Relaxed structures: ZrN

One point defect at a time was put into strained ZrN: Zr vacancy; B interstitial. The perfect cell has 32 atoms. Its lattice was held, and the atoms relaxed.

ZrN (I4/mmm), under +1.6% of biaxial strain in the (001) plane, relaxed in PBEsol:
{"group": "I4/mmm", "cell": {"a": 3.272, "c": 4.526}, "sites": [["N", "2a", 0, 0, 0], ["Zr", "2b", 0, 0, 0.5]]}

A neutral Zr vacancy in ZrN (I4/mmm), under +1.6% of biaxial strain in the (001) plane, 32-atom cell, relaxed in PBEsol:
{"group": "I4/mmm", "cell": {"a": 9.255, "c": 9.051}, "sites": [["N", "4d", 0, 0.5, 0.25], ["N", "4e", 0, 0, 0.2551], ["N", "8f", 0.25, 0.25, 0.25], ["N", "8i", 0, 0.2594, 0], ["N", "8j", 0, 0.2499, 0.5], ["Zr", "2b", 0, 0, 0.5], ["Zr", "4c", 0, 0.5, 0], ["Zr", "8h", 0.2468, 0.2468, 0], ["Zr", "16n", 0, 0.2454, 0.2463]]}

A neutral Zr vacancy in ZrN (I4/mmm), under +1.6% of biaxial strain in the (001) plane, 32-atom cell, relaxed in r2SCAN:
{"group": "I4/mmm", "cell": {"a": 9.255, "c": 9.138}, "sites": [["N", "4d", 0, 0.5, 0.25], ["N", "4e", 0, 0, 0.257], ["N", "8f", 0.25, 0.25, 0.25], ["N", "8i", 0, 0.2594, 0], ["N", "8j", 0, 0.25, 0.5], ["Zr", "2b", 0, 0, 0.5], ["Zr", "4c", 0, 0.5, 0], ["Zr", "8h", 0.2462, 0.2462, 0], ["Zr", "16n", 0, 0.2453, 0.2459]]}

A neutral B interstitial in ZrN (I4/mmm), under +1.6% of biaxial strain in the (001) plane, 32-atom cell, relaxed in PBEsol:
33
Lattice="0 -6.544 -4.5255 6.544 0 -4.5255 6.544 0 4.5255" pbc="T T T"
Zr 6.574 -6.517 -6.785
Zr 6.574 -3.299 -6.785
N 9.909 -6.511 -4.564
Zr 8.273 -4.908 -4.572
N 6.56 -3.255 -4.563
Zr 4.953 -4.908 -4.539
N 3.319 -3.264 -4.532
Zr 1.803 -4.908 -4.444
N 6.552 -0.201 -4.435
N 4.736 -4.908 -2.387
N 11.512 -4.908 -2.351
Zr 9.89 -6.527 -2.321
N 1.693 -4.908 -2.274
B 8.156 -4.908 -2.255
Zr 9.89 -3.289 -2.321
Zr 3.29 -3.235 -2.268
Zr 6.566 -3.127 -2.342
N 1.669 -1.665 -2.288
N 4.943 -1.617 -2.3
N 8.213 -1.607 -2.288
Zr 9.834 -0.037 -2.268
N 6.957 -4.908 -1.417
Zr 5.138 -4.908 -0.147
N 3.365 -3.305 -0.038
Zr 11.438 -1.654 -0.034
Zr 1.658 -1.63 -0.026
Zr 4.894 -1.618 -0.034
Zr 8.202 -1.642 -0.026
N 3.319 -0.008 -0.006
N 6.56 -0.017 -0.037
N 6.552 -3.071 0.09
N 4.943 -1.655 2.225
Zr 6.566 -0.145 2.184

A neutral B interstitial in ZrN (I4/mmm), under +1.6% of biaxial strain in the (001) plane, 32-atom cell, relaxed in r2SCAN:
33
Lattice="0 -6.544 -4.5688 6.544 0 -4.5688 6.544 0 4.5688" pbc="T T T"
Zr 6.572 -6.514 -6.845
Zr 6.572 -3.302 -6.845
N 9.91 -6.512 -4.61
Zr 4.948 -4.908 -4.58
Zr 8.278 -4.908 -4.606
N 3.318 -3.259 -4.57
N 6.557 -3.254 -4.609
Zr 1.796 -4.908 -4.499
N 6.552 -0.201 -4.46
N 4.728 -4.908 -2.418
N 11.513 -4.908 -2.373
Zr 6.573 -3.141 -2.375
Zr 9.886 -6.519 -2.347
N 1.691 -4.908 -2.301
B 8.17 -4.908 -2.282
Zr 9.886 -3.297 -2.347
Zr 3.289 -3.235 -2.285
N 1.667 -1.669 -2.307
N 4.947 -1.622 -2.322
N 8.211 -1.603 -2.307
Zr 9.833 -0.037 -2.285
N 6.966 -4.908 -1.436
Zr 5.138 -4.908 -0.153
N 3.366 -3.304 -0.041
Zr 1.657 -1.628 -0.025
Zr 4.893 -1.623 -0.036
Zr 8.201 -1.644 -0.025
Zr 11.437 -1.649 -0.036
N 3.318 -0.013 -0.001
N 6.557 -0.018 -0.04
N 6.552 -3.071 0.108
N 4.947 -1.65 2.247
Zr 6.573 -0.131 2.194
